Relaxed structures: HfTa2NbN4

One point defect at a time was put into HfTa2NbN4: Hf-on-Nb antisite; Ta vacancy (site 2 of 2). The perfect cell has 32 atoms. Its lattice was held, and the atoms relaxed.

HfTa2NbN4 (P3m1), relaxed in r2SCAN:
{"group": "P3m1", "cell": {"a": 2.992, "c": 11.172}, "sites": [["Hf", "1b", "1/3", "2/3", 0.6252], ["N", "1a", 0, 0, 0.0018], ["N", "1a", 0, 0, 0.2496], ["N", "1a", 0, 0, 0.4948], ["N", "1a", 0, 0, 0.7538], ["Nb", "1c", "2/3", "1/3", 0.8746], ["Ta", "1b", "1/3", "2/3", 0.1247], ["Ta", "1c", "2/3", "1/3", 0.3754]]}

HfTa2NbN4 (P3m1), relaxed in PBEsol:
{"group": "P3m1", "cell": {"a": 2.983, "c": 11.053}, "sites": [["Hf", "1b", "1/3", "2/3", 0.6254], ["N", "1a", 0, 0, 0.0017], ["N", "1a", 0, 0, 0.2494], ["N", "1a", 0, 0, 0.4948], ["N", "1a", 0, 0, 0.7542], ["Nb", "1c", "2/3", "1/3", 0.8748], ["Ta", "1b", "1/3", "2/3", 0.1245], ["Ta", "1c", "2/3", "1/3", 0.3752]]}

A neutral Hf-on-Nb antisite in HfTa2NbN4 (P3m1), 32-atom cell, relaxed in r2SCAN:
{"group": "P3m1", "cell": {"a": 5.984, "c": 11.172}, "sites": [["Hf", "1a", 0, 0, 0.3736], ["Hf", "1b", "1/3", "2/3", 0.1252], ["Hf", "3d", 0, 0.5, 0.3744], ["N", "1c", "2/3", "1/3", 0.2474], ["N", "1c", "2/3", "1/3", 0.5049], ["N", "1c", "2/3", "1/3", 0.7502], ["N", "1c", "2/3", "1/3", 0.998], ["N", "3d", 0.1651, 0.3302, 0.9966], ["N", "3d", 0.1658, 0.3315, 0.248], ["N", "3d", 0.1668, 0.3336, 0.5049], ["N", "3d", 0.1669, 0.3338, 0.75], ["Nb", "3d", 0.3353, 0.1676, 0.1264], ["Ta", "1a", 0, 0, 0.8753], ["Ta", "1b", "1/3", "2/3", 0.6245], ["Ta", "3d", 0.3333, 0.1666, 0.6243], ["Ta", "3d", 0.5001, 0.0002, 0.8755]]}

A neutral Hf-on-Nb antisite in HfTa2NbN4 (P3m1), 32-atom cell, relaxed in PBEsol:
{"group": "P3m1", "cell": {"a": 5.966, "c": 11.053}, "sites": [["Hf", "1a", 0, 0, 0.3737], ["Hf", "1b", "1/3", "2/3", 0.1249], ["Hf", "3d", 0, 0.5, 0.3742], ["N", "1c", "2/3", "1/3", 0.2467], ["N", "1c", "2/3", "1/3", 0.505], ["N", "1c", "2/3", "1/3", 0.7505], ["N", "1c", "2/3", "1/3", 0.9983], ["N", "3d", 0.1647, 0.3294, 0.9968], ["N", "3d", 0.1655, 0.331, 0.2475], ["N", "3d", 0.1668, 0.3337, 0.5051], ["N", "3d", 0.167, 0.334, 0.7503], ["Nb", "3d", 0.3347, 0.1673, 0.1262], ["Ta", "1a", 0, 0, 0.8752], ["Ta", "1b", "1/3", "2/3", 0.6247], ["Ta", "3d", 0.3333, 0.1667, 0.6245], ["Ta", "3d", 0.5001, 0.0003, 0.8757]]}

A neutral Ta vacancy (site 2 of 2) in HfTa2NbN4 (P3m1), 32-atom cell, relaxed in r2SCAN:
{"group": "P3m1", "cell": {"a": 5.984, "c": 11.172}, "sites": [["Hf", "1c", "2/3", "1/3", 0.3731], ["Hf", "3d", 0.1657, 0.3314, 0.3822], ["N", "1b", "1/3", "2/3", 0.2481], ["N", "1b", "1/3", "2/3", 0.5096], ["N", "1b", "1/3", "2/3", 0.7451], ["N", "1b", "1/3", "2/3", 0.9955], ["N", "3d", 0.3296, 0.1648, 0.9975], ["N", "3d", 0.3305, 0.1653, 0.2471], ["N", "3d", 0.3446, 0.1723, 0.5054], ["N", "3d", 0.3486, 0.1743, 0.7519], ["Nb", "1a", 0, 0, 0.1258], ["Nb", "3d", 0.0023, 0.5012, 0.125], ["Ta", "1c", "2/3", "1/3", 0.8764], ["Ta", "3d", 0.1654, 0.3308, 0.8689], ["Ta", "3d", 0.5082, 0.0164, 0.6227]]}

A neutral Ta vacancy (site 2 of 2) in HfTa2NbN4 (P3m1), 32-atom cell, relaxed in PBEsol:
{"group": "P3m1", "cell": {"a": 5.966, "c": 11.053}, "sites": [["Hf", "1c", "2/3", "1/3", 0.3731], ["Hf", "3d", 0.1656, 0.3312, 0.3818], ["N", "1b", "1/3", "2/3", 0.2476], ["N", "1b", "1/3", "2/3", 0.509], ["N", "1b", "1/3", "2/3", 0.7461], ["N", "1b", "1/3", "2/3", 0.9956], ["N", "3d", 0.3292, 0.1646, 0.9978], ["N", "3d", 0.3305, 0.1653, 0.2464], ["N", "3d", 0.3436, 0.1718, 0.5051], ["N", "3d", 0.3473, 0.1737, 0.7524], ["Nb", "1a", 0, 0, 0.1257], ["Nb", "3d", 0.002, 0.501, 0.1248], ["Ta", "1c", "2/3", "1/3", 0.877], ["Ta", "3d", 0.1654, 0.3308, 0.8692], ["Ta", "3d", 0.5071, 0.0141, 0.6229]]}
